Relaxed structures: Mn2V2O7

The amount of Ti in Mn2V2O7 was varied, by putting it in place of one V atom in cells of 33 and 22 atoms. In each cell the atoms and the lattice relaxed.

Mn2V2O7 (C2/m), spin-polarized, relaxed in r2SCAN (VASP):
{"group": "C2/m", "cell": {"a": 6.383, "b": 8.717, "c": 5.015, "beta": 101.87}, "sites": [["Mn", "4g", 0, 0.1874, 0], ["O", "2d", 0, 0.5, 0.5], ["O", "4i", 0.0783, 0, 0.2787], ["O", "8j", 0.2295, 0.3343, 0.2041], ["V", "4i", 0.2469, 0.5, 0.3963]]}

Ti substituting for V in Mn2V2O7 (C2/m), 16.7% Ti, spin-polarized, relaxed in PBE (VASP):
33
Lattice="5.3445 0 4.9294 4.2568 -4.3606 -4.9948 4.2568 4.3606 -4.9948" pbc="T T T"
O 8.672 0 -8.592
V 9.59 0 -7.063
O 7.173 0 -6.32
O 9.451 -1.439 -6.107
O 9.451 1.439 -6.107
O 6.273 -2.907 -5.974
O 6.273 2.907 -5.974
Mn 4.249 -2.744 -4.987
Mn 7.497 -1.603 -5.035
Mn 7.497 1.603 -5.035
Mn 4.249 2.744 -4.987
O 5.446 -1.449 -4.013
O 5.446 1.449 -4.013
O 7.619 0 -3.637
V 5.403 0 -3.057
V 11.761 0 -3.037
O 3.727 0 -2.499
O 10.073 0 -2.526
V 8.385 0 -1.988
V 2.06 0 -1.934
O 6.204 0 -1.434
O 8.325 -1.457 -1.024
O 8.325 1.457 -1.024
Mn 6.376 -1.645 -0.041
Mn 6.376 1.645 -0.041
O 4.494 -1.549 0.894
O 4.494 1.549 0.894
O 7.595 -2.92 0.994
O 7.595 2.92 0.994
O 6.592 0 1.357
Ti 4.485 0 1.881
O 2.695 0 2.386
O 5.202 0 3.622

Ti substituting for V in Mn2V2O7 (C2/m), 25% Ti, spin-polarized, relaxed in PBE (VASP):
22
Lattice="6.3802 -0.0741 -0.0306 -2.0959 -4.2927 -4.933 -2.1985 4.4391 -5.0183" pbc="T T T"
O 2.17 -0.07 -8.521
Ti 0.053 0.099 -8.007
O -1.732 0.451 -7.417
V 3.05 0.091 -6.949
O 0.781 0.074 -6.223
O 3.091 -1.38 -6.084
O -0.131 2.984 -6.082
O -0.2 -2.855 -5.904
O 2.852 1.524 -5.859
Mn -2.013 2.767 -5.055
Mn 4.223 -2.767 -5.015
Mn 1.083 -1.615 -4.969
Mn 1.077 1.587 -5.026
O 2.358 -2.901 -4.106
O -0.766 1.45 -4.097
O -1.012 -1.441 -3.871
O 1.845 2.822 -3.869
O 1.241 -0.08 -3.547
V -0.942 0.042 -3.014
O 3.752 0.19 -2.535
V 2.09 0.017 -1.977
O -0.211 -0.042 -1.366

Ti substituting for V in Mn2V2O7 (C2/m), 25% Ti, spin-polarized, relaxed in r2SCAN (VASP):
22
Lattice="6.3278 -0.0586 0.011 -2.1213 -4.2995 -4.9269 -2.2026 4.4045 -4.9854" pbc="T T T"
O 2.108 -0.062 -8.459
Ti 0.011 0.07 -7.947
O -1.766 0.359 -7.375
V 2.953 0.052 -6.886
O 0.739 0.076 -6.181
O 2.968 -1.419 -6.032
O -0.177 2.96 -6.024
O -0.264 -2.864 -5.897
O 2.787 1.497 -5.838
Mn 4.15 -2.752 -4.951
Mn 1.046 1.581 -4.985
Mn -2.092 2.731 -4.983
Mn 1.012 -1.628 -4.923
O 2.3 -2.883 -4.025
O -0.761 1.456 -4.038
O -0.982 -1.437 -3.863
O 1.923 2.801 -3.871
O 1.217 -0.062 -3.518
V -0.938 0.037 -2.993
O 3.706 0.185 -2.504
V 2.041 0.013 -1.951
O -0.219 -0.05 -1.366
